Relaxed structures: Ta2O5

Shear strain was applied to Ta2O5 between [100] and [010]. The strain is the decrease of the right angle between them, in hundredths of a radian. Only the atoms relaxed in the strained cells.

Ta2O5 (Pbam), +1.2% shear strain between [100] and [010], relaxed in PBEsol (VASP):
{"group": "P2/m", "cell": {"a": 5.702, "b": 3.572, "c": 11.963, "beta": 90.69}, "sites": [["O", "1b", 0, 0.5, 0], ["O", "1h", 0.5, 0.5, 0.5], ["O", "2m", 0.2301, 0, 0.6125], ["O", "2m", 0.2641, 0, 0.1165], ["O", "2n", 0.0992, 0.5, 0.7649], ["O", "2n", 0.403, 0.5, 0.2667], ["Ta", "2n", 0.1537, 0.5, 0.1433], ["Ta", "2n", 0.3417, 0.5, 0.6406]]}

Ta2O5 (Pbam), +2.4% shear strain between [100] and [010], relaxed in PBEsol (VASP):
{"group": "P2/m", "cell": {"a": 5.702, "b": 3.572, "c": 11.964, "beta": 91.38}, "sites": [["O", "1b", 0, 0.5, 0], ["O", "1h", 0.5, 0.5, 0.5], ["O", "2m", 0.2273, 0, 0.6105], ["O", "2m", 0.261, 0, 0.1185], ["O", "2n", 0.1005, 0.5, 0.764], ["O", "2n", 0.404, 0.5, 0.2675], ["Ta", "2n", 0.1512, 0.5, 0.1447], ["Ta", "2n", 0.3396, 0.5, 0.6392]]}

Ta2O5 (Pbam), +3.6% shear strain between [100] and [010], relaxed in PBEsol (VASP):
{"group": "P2/m", "cell": {"a": 5.702, "b": 3.572, "c": 11.965, "beta": 92.06}, "sites": [["O", "1b", 0, 0.5, 0], ["O", "1h", 0.5, 0.5, 0.5], ["O", "2m", 0.225, 0, 0.6086], ["O", "2m", 0.2574, 0, 0.1206], ["O", "2n", 0.1024, 0.5, 0.7632], ["O", "2n", 0.4044, 0.5, 0.2684], ["Ta", "2n", 0.1483, 0.5, 0.1461], ["Ta", "2n", 0.3379, 0.5, 0.6379]]}
